BaV6O16 (Amm2)

The starting structure is that of SrNb6O16 (Amm2), with Nb replaced by V, and Sr replaced by Ba.

Method
VASP relaxed the atoms and the lattice in PBE+U, with PBE PAW potentials (O, V_pv, Ba_sv_GW), a 520 eV cutoff, Gaussian smearing of 0.05 eV, U = 3.25 eV on V d and 6×3×3 k-points along the computed cell's own vectors. r2SCAN was run once at that geometry, with no U, from the same starting spins. The spins are collinear and spin–orbit coupling is left out, so no moment has an orbital part. An atom's moment is the part within a sphere round it, so the atoms' moments needn't add up to the cell's.

Computing times, on virtual CPUs of a shared Intel Xeon server
Method | k-points | Work | Runs | Total CPU time
PBE+U (VASP) | 6×3×3 | 1 cell of 23 atoms, relaxed | 4 | 2.1 h
r2SCAN (VASP) | 6×3×3 | 1 cell of 23 atoms, fixed geometry | 1 | 83 min
A total includes any relaxation, mostly from another method's geometry, and further runs for band edges, spin states, other properties or references, whose cells and meshes can differ.

A machine-learned potential finds that the relaxed structure, once disturbed, distorts and gains about 88 meV per atom or more. The PBE+U formation energy is against the pure elements, each relaxed by the same method but with no U on V. It includes the fitted corrections of Wang et al. (2021) that the Materials Project uses: −0.687 eV for each O and −1.700 eV for each V. In a test on known compounds, such values lay typically 0.05 eV per atom from measured enthalpies, and over 0.18 in one case of ten. It doesn't show whether the crystal is stable against other compounds.

Structure
The crystal is orthorhombic, Amm2 (No. 38), with a = 3.651 Å, b = 10.052 Å, c = 14.917 Å. These and the sites are of the conventional cell, and the computed one has 23 atoms.

Element | Site | Position | Spin moment in PBE+U (μB) | Spin moment in r2SCAN (μB)
O | 2a | 0, 0, 0.4704 | 0.00 | 0.00
O | 2a | 0, 0, 0.1430 | 0.00 | 0.00
O | 4d | 0, 0.1411, 0.3119 | 0.00 | 0.00
O | 4d | 0, 0.2000, 0.0540 | 0.00 | 0.00
O | 4d | 0, 0.3672, 0.2015 | 0.00 | 0.00
O | 2b | 1/2, 0, 0.0069 | 0.00 | 0.00
O | 2b | 1/2, 0, 0.7915 | 0.00 | 0.00
O | 4e | 1/2, 0.1842, 0.4463 | 0.00 | 0.00
O | 4e | 1/2, 0.1812, 0.1864 | 0.00 | 0.00
O | 4d | 0, 0.3754, 0.3971 | 0.00 | 0.00
V | 4d | 0, 0.1954, 0.1741 | 0.00 | 0.00
V | 4d | 0, 0.1750, 0.4201 | 0.00 | 0.00
V | 2a | 0, 0, 0.8130 | 0.00 | 0.00
V | 2a | 0, 0, 0.0204 | 0.00 | 0.00
Ba | 2b | 1/2, 0, 0.6021 | 0.00 | 0.00

Results
Property | Method and value
Net spin moment of the 23-atom cell | PBE+U gives 0.00 μB, r2SCAN gives 0.00 μB
Formation energy | PBE+U gives −2.328 eV/atom
Volume | PBE+U gives 11.90 Å³ per atom

In PBE+U the state given has no atom with a moment of 0.1 μB or more, and a gap at the computed k-points. Its spins started with sizes of 3 μB on V. The crystal was first relaxed from a start with parallel spins, and two other patterns of signs were then tried at that geometry. Both ended with much the same moments as the first. An order that wasn't tried may lie lower. The relaxation kept the symmetry of the atoms and their starting spins. Any distortions of under 0.02 Å were then averaged out.